Relaxed structures: MnAu2

In MnAu2, every Mn atom was replaced by Sc, Zr or Hf. Each began in the structure of MnAu2, and the atoms and the lattice relaxed within its symmetry.

MnAu2 (I4/mmm), spin-polarized, relaxed in PBEsol (VASP):
{"group": "I4/mmm", "cell": {"a": 3.341, "c": 8.597}, "sites": [["Au", "4e", 0, 0, 0.3391], ["Mn", "2a", 0, 0, 0]]}

MnAu2 (I4/mmm), spin-polarized, relaxed in PBE (GPAW):
{"group": "I4/mmm", "cell": {"a": 3.403, "c": 8.827}, "sites": [["Au", "4e", 0, 0, 0.3399], ["Mn", "2a", 0, 0, 0]]}

ScAu2 (I4/mmm), relaxed in PBEsol (VASP):
{"group": "I4/mmm", "cell": {"a": 3.508, "c": 8.691}, "sites": [["Au", "4e", 0, 0, 0.3363], ["Sc", "2a", 0, 0, 0]]}
